Relaxed structures: TiTaAl2

In TiTaAl2, every Ta atom was replaced by Nb or Mo. Each began in the structure of TiTaAl2, and the atoms and the lattice relaxed within its symmetry.

TiNbAl2 (Amm2), relaxed in PBEsol (Quantum ESPRESSO):
{"group": "Amm2", "cell": {"a": 2.8, "b": 5.598, "c": 24.597}, "sites": [["Al", "4d", 0, 0.2484, 0.7508], ["Al", "4d", 0, 0.2492, 0.5843], ["Al", "4d", 0, 0.2499, 0.9149], ["Nb", "2b", 0.5, 0, 0.1682], ["Nb", "2b", 0.5, 0, 0.4995], ["Nb", "2b", 0.5, 0, 0.9995], ["Ti", "2b", 0.5, 0, 0.3321], ["Ti", "2b", 0.5, 0, 0.6685], ["Ti", "2b", 0.5, 0, 0.832]]}
